Relaxed structures: WMoSi4

Biaxial strain was applied to WMoSi4 in the (001) plane. Positive strain is tensile. Indices refer to the conventional cell of the ordered crystal (C2/m). On the tetragonal axes of the simpler crystal in which Mo and W aren't told apart, (001) is of the type {101}. The atoms and the rest of the lattice relaxed, so that the only stress is the imposed one.

WMoSi4 (C2/m), -2% biaxial strain in the (001) plane, relaxed in PBEsol (Quantum ESPRESSO):
{"group": "C2/m", "cell": {"a": 8.276, "b": 3.131, "c": 6.431, "beta": 111.7}, "sites": [["Mo", "2c", 0, 0, 0.5], ["Si", "4i", 0.1657, 0.5, 0.3331], ["Si", "4i", 0.1657, 0.5, 0.8317], ["W", "2a", 0, 0, 0]]}

WMoSi4 (C2/m), -1% biaxial strain in the (001) plane, relaxed in PBEsol (Quantum ESPRESSO):
{"group": "C2/m", "cell": {"a": 8.361, "b": 3.163, "c": 6.409, "beta": 111.97}, "sites": [["Mo", "2c", 0, 0, 0.5], ["Si", "4i", 0.1655, 0.5, 0.3332], ["Si", "4i", 0.1656, 0.5, 0.8319], ["W", "2a", 0, 0, 0]]}

WMoSi4 (C2/m), +1% biaxial strain in the (001) plane, relaxed in PBEsol (Quantum ESPRESSO):
{"group": "C2/m", "cell": {"a": 8.529, "b": 3.227, "c": 6.373, "beta": 112.5}, "sites": [["Mo", "2c", 0, 0, 0.5], ["Si", "4i", 0.165, 0.5, 0.3332], ["Si", "4i", 0.1651, 0.5, 0.8322], ["W", "2a", 0, 0, 0]]}

WMoSi4 (C2/m), +2% biaxial strain in the (001) plane, relaxed in PBEsol (Quantum ESPRESSO):
{"group": "C2/m", "cell": {"a": 8.614, "b": 3.259, "c": 6.358, "beta": 112.77}, "sites": [["Mo", "2c", 0, 0, 0.5], ["Si", "4i", 0.1646, 0.5, 0.3332], ["Si", "4i", 0.1648, 0.5, 0.8322], ["W", "2a", 0, 0, 0]]}

WMoSi4 (C2/m), +2% biaxial strain in the (001) plane, other dimensions held, relaxed in PBEsol (Quantum ESPRESSO):
{"group": "C2/m", "cell": {"a": 8.614, "b": 3.259, "c": 6.408, "beta": 112.63}, "sites": [["Mo", "2c", 0, 0, 0.5], ["Si", "4i", 0.1645, 0.5, 0.3329], ["Si", "4i", 0.1646, 0.5, 0.8321], ["W", "2a", 0, 0, 0]]}
